Relaxed structures: Ti2WCo3Ge3

Films of Ti2WCo3Ge3 with (010) faces were cut to different thicknesses. Each has the bulk's composition, and bare surfaces. Indices refer to the conventional cell of the ordered crystal (Amm2). On the hexagonal axes of the simpler crystal in which Ti and W aren't told apart, (010) is of the type {10-10}. The in-plane lattice was held at the bulk's, and all atoms relaxed.

The (010) surface of Ti2WCo3Ge3 (Amm2), 5.2 Å film, spin-polarized, relaxed in PBEsol:
9
Lattice="6.1821 0 0 0 3.6676 0 0 0 17.4064" pbc="T T F"
Ge 0.126 0 6.8
Ti 4.461 1.834 6.848
Co 2.405 0 7.393
Co 4.564 0 8.703
W 0.294 1.834 8.703
Ge 2.794 1.834 8.703
Co 2.405 0 10.013
Ge 0.126 0 10.606
Ti 4.461 1.834 10.559

The (010) surface of Ti2WCo3Ge3 (Amm2), 5.2 Å film, spin-polarized, relaxed in r2SCAN (doubtful):
9
Lattice="6.2389 0 0 0 3.6839 0 0 0 17.4064" pbc="T T F"
Ti 4.5 1.842 6.749
Ge 0.081 0 6.774
Co 2.375 0 7.338
Co 4.644 0 8.703
W 0.342 1.842 8.703
Ge 2.939 1.842 8.703
Co 2.375 0 10.068
Ge 0.081 0 10.632
Ti 4.5 1.842 10.657

The (010) surface of Ti2WCo3Ge3 (Amm2), 10.5 Å film, spin-polarized, relaxed in PBEsol:
18
Lattice="6.1821 0 0 0 3.6676 0 0 0 22.6392" pbc="T T F"
Ge 0.084 0 6.607
Ti 4.445 1.834 6.827
Co 2.2 0 7.612
Co 4.554 0 8.539
W 0.475 1.834 8.469
Ge 3.009 1.834 8.89
Co 2.374 0 10.15
Ge 0.01 0 10.274
Ti 4.486 1.834 11.036
Ti 1.395 1.834 11.604
Ge 3.101 0 12.365
Co 5.465 0 12.489
Ge 6.1 1.834 13.749
Co 1.463 0 14.1
W 3.566 1.834 14.17
Co 5.292 0 15.027
Ti 1.354 1.834 15.812
Ge 3.175 0 16.033

The (010) surface of Ti2WCo3Ge3 (Amm2), 10.5 Å film, spin-polarized, relaxed in r2SCAN (doubtful):
18
Lattice="6.2389 0 0 0 3.6839 0 0 0 22.6392" pbc="T T F"
Ge 0.069 0 6.637
Ti 4.532 1.842 6.864
Co 2.283 0 7.491
W 0.441 1.842 8.506
Co 4.596 0 8.564
Ge 2.992 1.842 8.891
Co 2.368 0 10.132
Ge 0.023 0 10.31
Ti 4.532 1.842 11.001
Ti 1.413 1.842 11.638
Ge 3.142 0 12.33
Co 5.488 0 12.507
Ge 6.112 1.842 13.748
Co 1.476 0 14.076
W 3.561 1.842 14.134
Co 5.402 0 15.148
Ti 1.413 1.842 15.775
Ge 3.188 0 16.002

The (010) surface of Ti2WCo3Ge3 (Amm2), 15.7 Å film, spin-polarized, relaxed in PBEsol:
27
Lattice="6.1821 0 0 0 3.6676 0 0 0 27.8721" pbc="T T F"
Ge 0.082 0 6.65
Ti 4.452 1.834 6.827
Co 2.23 0 7.559
W 0.442 1.834 8.518
Co 4.551 0 8.57
Ge 2.977 1.834 8.844
Co 2.34 0 10.076
Ge 0.004 0 10.345
Ti 4.467 1.834 10.965
Ti 1.344 1.834 11.697
Ge 3.11 0 12.226
Co 5.454 0 12.609
Co 1.49 0 13.936
W 3.615 1.834 13.936
Ge 6.17 1.834 13.936
Co 5.454 0 15.263
Ge 3.11 0 15.646
Ti 1.344 1.834 16.175
Ti 4.467 1.834 16.908
Ge 0.004 0 17.527
Co 2.34 0 17.796
Ge 2.977 1.834 19.028
Co 4.551 0 19.302
W 0.442 1.834 19.354
Co 2.23 0 20.313
Ti 4.452 1.834 21.046
Ge 0.082 0 21.222

The (010) surface of Ti2WCo3Ge3 (Amm2), 15.7 Å film, spin-polarized, relaxed in r2SCAN (doubtful):
27
Lattice="6.2389 0 0 0 3.6839 0 0 0 27.8721" pbc="T T F"
Ge 0.057 0 6.635
Ti 4.521 1.842 6.84
Co 2.277 0 7.452
W 0.417 1.842 8.504
Co 4.586 0 8.566
Ge 2.965 1.842 8.844
Co 2.349 0 10.068
Ge 0.018 0 10.339
Ti 4.519 1.842 10.927
Ti 1.369 1.842 11.685
Ge 3.15 0 12.212
Co 5.502 0 12.61
Co 1.52 0 13.936
W 3.657 1.842 13.936
Ge 6.231 1.842 13.936
Co 5.502 0 15.263
Ge 3.15 0 15.66
Ti 1.369 1.842 16.187
Ti 4.519 1.842 16.945
Ge 0.018 0 17.533
Co 2.349 0 17.804
Ge 2.965 1.842 19.028
Co 4.586 0 19.306
W 0.417 1.842 19.368
Co 2.277 0 20.42
Ti 4.521 1.842 21.032
Ge 0.057 0 21.237

The (010) surface of Ti2WCo3Ge3 (Amm2), 20.9 Å film, spin-polarized, relaxed in PBEsol:
36
Lattice="6.1821 0 0 0 3.6676 0 0 0 33.1049" pbc="T T F"
Ge 0.073 0 6.648
Ti 4.442 1.834 6.828
Co 2.219 0 7.566
W 0.437 1.834 8.515
Co 4.543 0 8.57
Ge 2.971 1.834 8.85
Co 2.334 0 10.087
Ge 6.177 0 10.341
Ti 4.463 1.834 10.971
Ti 1.349 1.834 11.678
Ge 3.105 0 12.241
Co 5.446 0 12.6
Ge 6.162 1.834 13.902
Co 1.493 0 13.959
W 3.606 1.834 13.952
Co 5.443 0 15.212
Ge 3.12 0 15.696
Ti 1.348 1.834 16.118
Ti 4.439 1.834 16.986
Ge 0.029 0 17.409
Co 2.352 0 17.893
Co 4.584 0 19.145
W 0.515 1.834 19.153
Ge 3.071 1.834 19.203
Co 2.355 0 20.505
Ge 0.013 0 20.864
Ti 4.441 1.834 21.427
Ti 1.372 1.834 22.134
Ge 3.086 0 22.764
Co 5.425 0 23.018
Ge 6.062 1.834 24.255
Co 1.452 0 24.535
W 3.528 1.834 24.589
Co 5.31 0 25.539
Ti 1.351 1.834 26.277
Ge 3.164 0 26.457
